Relaxed structures: InScSe3

Films of InScSe3 with (11-20) faces were cut to different thicknesses. Each has the bulk's composition, and bare surfaces. The in-plane lattice was held at the bulk's, and all atoms relaxed.

The (11-20) surface of InScSe3 (P63/mmc), 4.3 Å film, relaxed in PBEsol (GPAW):
20
Lattice="7.4598 0 0 0 16.2528 0 0 0 15.1572" pbc="T T F"
Se 1.851 1.369 6.26
Se 4.55 4.063 6.276
Se 1.851 6.758 6.26
Se 5.608 9.495 6.26
Se 2.91 12.19 6.276
Se 5.608 14.884 6.26
Sc 2.107 4.063 6.768
Sc 5.353 12.19 6.768
In 0 0 7.592
In 3.73 0 7.565
In 0 8.126 7.592
In 3.73 8.126 7.565
Sc 5.837 4.063 8.39
Sc 1.623 12.19 8.39
Se 5.581 1.369 8.897
Se 0.82 4.063 8.882
Se 5.581 6.758 8.897
Se 1.878 9.495 8.897
Se 6.64 12.19 8.882
Se 1.878 14.884 8.897

The (11-20) surface of InScSe3 (P63/mmc), 6.5 Å film, relaxed in PBEsol (GPAW):
30
Lattice="7.4598 0 0 0 16.2528 0 0 0 17.3144" pbc="T T F"
Se 4.452 4.063 6.325
Se 3.007 12.19 6.325
Se 1.586 1.4 6.451
Se 1.586 6.727 6.451
Se 5.874 9.526 6.451
Se 5.874 14.853 6.451
Sc 2.027 4.063 6.563
Sc 5.433 12.19 6.563
In 3.73 0 6.885
In 3.73 8.126 6.885
In 0 0 8.657
Se 5.205 1.417 8.657
Se 0.535 4.063 8.657
Sc 5.446 4.063 8.657
Se 5.205 6.71 8.657
In 0 8.126 8.657
Se 2.255 9.543 8.657
Sc 2.013 12.19 8.657
Se 6.925 12.19 8.657
Se 2.255 14.836 8.657
In 3.73 0 10.43
In 3.73 8.126 10.43
Sc 2.027 4.063 10.751
Sc 5.433 12.19 10.751
Se 1.586 1.4 10.864
Se 1.586 6.727 10.864
Se 5.874 9.526 10.864
Se 5.874 14.853 10.864
Se 4.452 4.063 10.989
Se 3.007 12.19 10.989

The (11-20) surface of InScSe3 (P63/mmc), 8.6 Å film, relaxed in PBEsol (GPAW):
40
Lattice="7.4598 0 0 0 16.2528 0 0 0 19.4715" pbc="T T F"
Se 1.85 1.439 5.893
Se 1.85 6.687 5.893
Se 5.61 9.565 5.893
Se 5.61 14.814 5.893
Se 4.455 4.063 6.184
Se 3.005 12.19 6.184
Sc 2.053 4.063 6.533
Sc 5.406 12.19 6.533
In 0 0 7.143
In 0 8.126 7.143
In 3.73 0 7.178
In 3.73 8.126 7.178
Sc 5.623 4.063 8.398
Sc 1.837 12.19 8.398
Se 5.619 1.327 8.456
Se 5.619 6.8 8.456
Se 1.841 9.453 8.456
Se 1.841 14.926 8.456
Se 0.738 4.063 8.74
Se 6.722 12.19 8.74
Se 4.468 4.063 10.732
Se 2.992 12.19 10.732
Se 1.889 1.327 11.016
Se 1.889 6.8 11.016
Se 5.571 9.453 11.016
Se 5.571 14.926 11.016
Sc 1.893 4.063 11.073
Sc 5.567 12.19 11.073
In 0 0 12.293
In 3.73 0 12.329
In 0 8.126 12.293
In 3.73 8.126 12.329
Sc 5.783 4.063 12.939
Sc 1.676 12.19 12.939
Se 0.725 4.063 13.288
Se 6.734 12.19 13.288
Se 5.58 1.439 13.578
Se 5.58 6.687 13.578
Se 1.88 9.565 13.578
Se 1.88 14.814 13.578
